Relaxed structures: Co2Al5

Biaxial strain was applied to Co2Al5 in the (0001) plane. Positive strain is tensile. The atoms and the rest of the lattice relaxed, so that the only stress is the imposed one.

Co2Al5 (P63/mmc), +0.8% biaxial strain in the (0001) plane, relaxed in PBEsol (VASP):
{"group": "P6_3/mmc", "cell": {"a": 7.67, "c": 7.493}, "sites": [["Al", "2a", 0, 0, 0], ["Al", "6h", 0.0645, 0.5322, 0.25], ["Al", "12k", 0.1939, 0.3879, 0.5607], ["Co", "2d", "1/3", "2/3", 0.75], ["Co", "6h", 0.1273, 0.2546, 0.25]]}

Co2Al5 (P63/mmc), +1.6% biaxial strain in the (0001) plane, relaxed in PBEsol (VASP):
{"group": "P6_3/mmc", "cell": {"a": 7.731, "c": 7.465}, "sites": [["Al", "2a", 0, 0, 0], ["Al", "6h", 0.0636, 0.5318, 0.75], ["Al", "12k", 0.1936, 0.3872, 0.061], ["Co", "2c", "1/3", "2/3", 0.25], ["Co", "6h", 0.1277, 0.2553, 0.75]]}

Co2Al5 (P63/mmc), +2.4% biaxial strain in the (0001) plane, relaxed in PBEsol (VASP):
{"group": "P6_3/mmc", "cell": {"a": 7.792, "c": 7.437}, "sites": [["Al", "2a", 0, 0, 0], ["Al", "6h", 0.0626, 0.5313, 0.25], ["Al", "12k", 0.1933, 0.3866, 0.5612], ["Co", "2d", "1/3", "2/3", 0.75], ["Co", "6h", 0.128, 0.256, 0.25]]}

Co2Al5 (P63/mmc), +2.4% biaxial strain in the (0001) plane, other dimensions held, relaxed in PBEsol (VASP):
{"group": "P6_3/mmc", "cell": {"a": 7.792, "c": 7.522}, "sites": [["Al", "2a", 0, 0, 0], ["Al", "6h", 0.0627, 0.5313, 0.25], ["Al", "12k", 0.1933, 0.3866, 0.5614], ["Co", "2d", "1/3", "2/3", 0.75], ["Co", "6h", 0.1281, 0.2563, 0.25]]}
